Trigonal CsScCdI6 from first principles

This crystal was built from CsScCdCl6 (P312) by replacing Cl by I.

r2SCAN: meta-GGA DFT (our DFT code), gave the structure
G0W0@r2SCAN: many-body GW (VASP), at the r2SCAN geometry
PBEsol: plane-wave DFT (our DFT code), relaxed for itself

Computing times, on virtual CPUs of a shared AMD EPYC server
Method | k-points | One run
r2SCAN (our DFT code) | 4×4×3 | 79 s on 1 CPU
PBEsol (our DFT code) | 4×4×3 | 34 s on 1 CPU
r2SCAN+SOC (our DFT code) | 4×4×3 | 95 s on 8 CPUs
DD-r2SCANH (our DFT code) | 2×2×2 | 54 s on 2 CPUs
HSE06 (our DFT code) | 2×2×2 | 61 s on 1 CPU
G0W0@r2SCAN (VASP) | 2×2×2 | not given
evGW0@r2SCAN (VASP) | 2×2×1 | not given
G0W0+BSE (VASP) | 3×3×3 | not given
One run is the wall time to compute the 9-atom cell from scratch, at fixed geometry with those k-points, plus any analysis of its bands, orbitals and charges, which differs between methods. One run of DD-r2SCANH (our DFT code) leaves out the run for its permittivity. Semilocal runs correct the energies, forces and stresses of HSE06 (our DFT code) for a coarse k-mesh, and a single run's time leaves them out. The time of a method with +BSE in its name includes its semilocal bands and screening, but not the run whose gap it borrows.

The G0W0@r2SCAN gap is rough, as its basis and k-mesh aren't fully converged. Spin-orbit coupling is left out of the properties listed below, though the crystal holds I. The formation energy's elemental references include the I2 molecule.

The crystal is trigonal (P312). Its primitive cell in POSCAR format:
CsScCdI6
1.0
7.5966 0 0
-3.7983 6.5788 0
0 0 8.7914
I Sc Cd Cs
6 1 1 1
Direct
0.3697 0.01 0.692
0.99 0.3597 0.692
0.6403 0.6303 0.692
0.99 0.6303 0.308
0.6403 0.01 0.308
0.3697 0.3597 0.308
0.6667 0.3333 0.5
0.3333 0.6667 0.5
0 0 0

Band gap (eV): r2SCAN gives 2.49, G0W0@r2SCAN gives 4.38, PBEsol gives 2.08
Formation energy (eV/atom): r2SCAN gives −1.431, PBEsol gives −1.287
Volume per atom (Å³): r2SCAN gives 48.82, PBEsol gives 46.62
Mean static permittivity: r2SCAN gives 8.0, PBEsol gives 8.7
Bulk modulus (GPa): PBEsol gives 11
Long-wavelength refractive index: r2SCAN gives 1.88, PBEsol gives 2.00

In r2SCAN the gap is direct; the valence edge is mainly I p; the conduction edge is mainly Sc d. The self-consistent evGW0@r2SCAN in the program VASP gives a band gap of 4.78 eV. Excitons were added by the Bethe-Salpeter equation (G0W0+BSE, in VASP), on r2SCAN bands moved rigidly to the gap of G0W0@r2SCAN. In tests, such excitons' binding energies lay 10 to 90% above those of published calculations. The ions are held still. In a polar crystal their screening weakens the real binding, at times severalfold if it is well under 1 eV. The equation's k-mesh and limited bands can put its refractive index 5% off, or 10% near the absorption edge. Too narrow a borrowed gap puts the excitons too low by as much, and an index too high. In G0W0+BSE, the lowest direct exciton's binding energy is 1.02 eV, the lowest bright exciton's energy is 3.37 eV and the mean refractive index at 589 nm is 1.99. The binding energy counts from the smallest direct gap, and that exciton is bright.

At 0 K, r2SCAN finds no imaginary vibration at the zone centre.